Crystal record: Sr2MgIn2 (P4/mbm)

The starting structure is a calculated one from the Alexandria database (agm002995785).

Structure relaxed by r2SCAN in our DFT code. Also run on that structure: the hybrid HSE06 (our DFT code). Relaxed separately: PBEsol (our DFT code) and the machine-learned potential PET-OMat-S.

Computing times, on virtual CPUs of a shared AMD EPYC server
Method | k-points | One run
r2SCAN (our DFT code) | 4×4×6 | 59 s on 1 CPU
r2SCAN (GPAW) | 4×4×6 | not given
PBEsol (our DFT code) | 4×4×6 | 40 s on 1 CPU
r2SCAN+D3(BJ) (our DFT code) | 4×4×6 | 31 s on 1 CPU
HSE06 (our DFT code) | 4×4×6 | 59 s on 12 CPUs
HISS (our DFT code) | 4×4×6 | 84 s on 12 CPUs
PET-OMat-S | n/a | under 1 s on 1 CPU
One run is the wall time to compute the 10-atom cell from scratch, at fixed geometry with those k-points, plus any analysis of its bands, orbitals and charges, which differs between methods.

HSE06 tends to make a metal's bands too wide and its moments too large, so a GGA is often nearer to measurement. The density of states is a broadened average over interpolated bands, and can be 20% or more from the value at the Fermi level itself.

The crystal is tetragonal (P4/mbm). Its primitive cell in extended XYZ format, in Å:
10
Lattice="8.0095 0 0 0 8.0095 0 0 0 5.2096" pbc="T T T"
Mg 0 0 2.605
Mg 4.005 4.005 2.605
Sr 1.36 5.364 0
Sr 6.65 2.645 0
Sr 2.645 1.36 0
Sr 5.364 6.65 0
In 2.947 6.952 2.605
In 5.062 1.058 2.605
In 1.058 2.947 2.605
In 6.952 5.062 2.605

At 0 K, PBEsol finds no imaginary vibration at the zone centre.

Property | Method and value
Formation energy (eV/atom) | r2SCAN gives −0.391, PBEsol gives −0.321, PET-OMat-S gives −0.306
Volume per atom (Å³) | r2SCAN gives 33.42, PBEsol gives 32.19, PET-OMat-S gives 33.92
Bulk modulus (GPa) | PBEsol gives 31, PET-OMat-S gives 26
Density of states at E_F (states/eV per atom) | r2SCAN gives 0.70, HSE06 gives 0.58, PBEsol gives 0.85
Shear modulus (GPa) | PBEsol gives 19, PET-OMat-S gives 11
Debye temperature from elasticity (K) | PBEsol gives 214, PET-OMat-S gives 164
Highest phonon at Γ (cm⁻¹) | PBEsol gives 171, PET-OMat-S gives 158

It has no band gap in r2SCAN. It has none in HSE06 or HISS either.